Computed properties of CuSc2PbO6 (P-6m2)

CuSc2PbO6 was modelled from ZnIn2SnO6 (P-6m2; itself made from ScGaO3 by substitution) by replacing Sn by Pb, then replacing In by Sc, then replacing Zn by Cu.

Method
The DFT code relaxed the cell in PBE, with the DFT code's soft PAW datasets, plane waves to 420 eV, Gaussian smearing of 0.1 eV. A copy was also relaxed with the machine-learned potential MACE-MPA-0.

Computing times, on virtual CPUs of a shared Intel Xeon (Granite Rapids) server
Method | k-points | One run
PBE | 11×11×3 | 2.4 min on 1 CPU
HSEsol | 6×6×2 | 2 min on 6 CPUs
MACE-MPA-0 | n/a | under 1 s on 1 CPU
One run is the wall time to compute the 10-atom cell from scratch, at fixed geometry with those k-points, plus any analysis of its bands, orbitals and charges, which differs between methods.

A machine-learned potential finds that this structure, once disturbed, distorts and gains at least 62 meV per atom. The density of states is a broadened average over interpolated bands, and can be 20% or more from the value at the Fermi level itself. The spins were started parallel, and another order may lie lower.

Structure
The crystal is hexagonal (P-6m2). Its primitive cell in JSON:
{"lattice_angstrom": [[3.6323, 0.0, 0.0], [-1.8162, 3.1457, 0.0], [0.0, 0.0, 11.2429]], "species": ["O", "O", "O", "O", "O", "O", "Cu", "Sc", "Sc", "Pb"], "fractional": [[0.6667, 0.3333, 0.3368], [0.0, 0.0, 0.5], [0.6667, 0.3333, 0.6632], [0.0, 0.0, 0.0], [0.3333, 0.6667, 0.8056], [0.3333, 0.6667, 0.1944], [0.6667, 0.3333, 0.5], [0.0, 0.0, 0.2904], [0.0, 0.0, 0.7096], [0.3333, 0.6667, 0.0]]}

Stability
At 0 K, MACE-MPA-0 finds it unstable, with imaginary vibration at the zone centre (down to 92i cm⁻¹).

Properties
Property | PBE | MACE-MPA-0
Formation energy (eV/atom) | −1.930 | −2.109
Spin moment per atom (μB) | 0.03 | n/a
Volume per atom (Å³) | 12.85 | 12.84
Density of states at E_F (states/eV per atom) | 0.31 | n/a

It has no band gap in PBE, and the states at the Fermi level are mainly O p and Cu d.